In2Al3P5 (C2)

The starting structure is that of AlP (F-43m), with 2/5 of the Al replaced by In in one ordered arrangement.

How was it computed?
Our DFT code relaxed the cell in PBEsol, with our DFT code's soft PAW datasets, plane waves to 420 eV, Gaussian smearing of 0.02 eV. That geometry also served for the hybrid HSE06 (our DFT code). A copy was also relaxed with the machine-learned potential MACE-MPA-0.

Computing times, on virtual CPUs of a shared AMD EPYC server
Method | k-points | One run
PBEsol (our DFT code) | 6×6×4 | 45 s on 1 CPU
r2SCAN (our DFT code) | 6×6×4 | 40 s on 1 CPU
TASK (VASP) | 6×6×4 | not given
HSE06 (our DFT code) | 3×3×2 | 40 s on 1 CPU
HSEsol (our DFT code) | 3×3×2 | 44 s on 1 CPU
MACE-MPA-0 | n/a | under 1 s on 1 CPU
One run is the wall time to compute the 10-atom cell from scratch, at fixed geometry with those k-points, plus any analysis of its bands, orbitals and charges, which differs between methods.

The formation energy's elemental references include orthorhombic P.

Where are the atoms?
data_In2Al3P5
_symmetry_space_group_name_H-M 'C2'
_symmetry_Int_Tables_number 5
_cell_length_a 12.559
_cell_length_b 5.629
_cell_length_c 8.881
_cell_angle_alpha 90
_cell_angle_beta 134.92
_cell_angle_gamma 90
loop_
_atom_site_label
_atom_site_fract_x
_atom_site_fract_y
_atom_site_fract_z
Al1 0 0.0013 0
Al2 0.1042 0.4999 0.8067
P1 0.0849 0.25 0.2815
P2 0.1935 0.7658 0.0838
P3 0 0.7175 0.5
In1 0.2996 0.4999 0.3956

What does the calculation predict?
Property | PBEsol | HSE06 | MACE-MPA-0
Band gap (eV) | 1.57 | 2.35 | n/a
Formation energy (eV/atom) | −0.430 | n/a | −0.466
Volume per atom (Å³) | 22.23 | n/a | 22.92
Bulk modulus (GPa) | 79 | n/a | 89

In PBEsol the gap is indirect; the valence edge is mainly P p. r2SCAN in our DFT code disagrees on the formation energy, giving −0.597 eV/atom.

What is known of its stability?
At 0 K, PBEsol finds no imaginary vibration at the zone centre.